Relaxed structures: Ta5As4

In Ta5As4, a fraction x of the As atoms was replaced by Sb. Every composition used one cell of 9 atoms with 4 of these sites, and the atoms and the lattice relaxed.

Ta5Sb4 (I4/m), relaxed in PBEsol:
{"group": "I4/m", "cell": {"a": 10.226, "c": 3.524}, "sites": [["Sb", "8h", 0.0517, 0.7028, 0], ["Ta", "2a", 0, 0, 0], ["Ta", "8h", 0.1288, 0.1869, 0.5]]}
